Cu4Pt (C2/m)

Cu4Pt was modelled from Cu4Al (C2/m) by replacing Al by Pt.

Method
We optimised the atoms and lattice with plane-wave r2SCAN in our DFT code, keeping the symmetry. For comparison we relaxed it with PBEsol (our DFT code).

Computing times, on virtual CPUs of a shared Intel Xeon server
Method | k-points | One run
r2SCAN (our DFT code) | 12×12×9 | 3.6 min on 2 CPUs
PBEsol (our DFT code) | 12×12×9 | 2.5 min on 1 CPU
MS2 (GPAW) | 12×12×9 | not given
HSE06 (our DFT code) | 10×10×7 | 2.5 min on 6 CPUs
One run is the wall time to compute the 5-atom cell from scratch, at fixed geometry with those k-points, plus any analysis of its bands, orbitals and charges, which differs between methods.

To within 0.02 Å, the relaxed crystal has the higher symmetry I4/m. In a test of crystals so near a higher symmetry, about one in twenty had stopped over 1 meV per atom short of its minimum. The plasma energy is the unscreened one, from the bands' slopes on the Fermi surface, which was sampled on a fine grid of its own, and not on the k-mesh. It is not the plasmon's energy, which is shifted by transitions between bands. Among metals that have been measured, Drude fits to optical data mostly come within 10% of such values for simple and noble metals. They are up to about 40% lower for transition metals and their compounds, and lower still for strongly correlated ones. The mean over directions is a root mean square. Spin-orbit coupling can matter with Pt: in tests on metals with 5d elements, it lowered the plasma energy by 5% typically and 17% at most. The resistivity is only the part that phonons cause in a perfect, ordered crystal, by the Boltzmann equation with harmonic phonons and no thermal expansion. In tests, half of 74 compounds measured 1.1 to 2 times r2SCAN's value, or 1.2 to 2.1 times PBEsol's, in part from their defects. A quarter measured more, carbides often several times as much, and a few about a third less than was computed. Spin-orbit coupling is left out, and can matter with Pt: in tests with Ta, W, Re, Ir and Pt, leaving it out put the resistivity 4 to 36% low. The mean over directions is the inverse of the mean conductivity, and is near a polycrystal's value.

Structure
data_Cu4Pt
_symmetry_space_group_name_H-M 'C2/m'
_symmetry_Int_Tables_number 12
_cell_length_a 8.15
_cell_length_b 3.707
_cell_length_c 5.761
_cell_angle_alpha 90
_cell_angle_beta 134.9
_cell_angle_gamma 90
loop_
_atom_site_label
_atom_site_fract_x
_atom_site_fract_y
_atom_site_fract_z
Pt1 0 0 0
Cu1 0.404 0 0.2076
Cu2 0.1965 0 0.6005

Properties
Method | Formation energy (eV/atom) | Volume per atom (Å³) | Resistivity from phonons at 300 K (mean over directions), in μΩ cm | Drude plasma energy (mean over directions), in eV
r2SCAN | −0.113 | 12.33 | 2.99 | 6.65
PBEsol | −0.089 | 12.16 | 2.98 | 6.49

It has no band gap in r2SCAN. It has none in HSE06 either.

Stability
At 0 K, r2SCAN finds no imaginary vibration in a supercell of 160 atoms.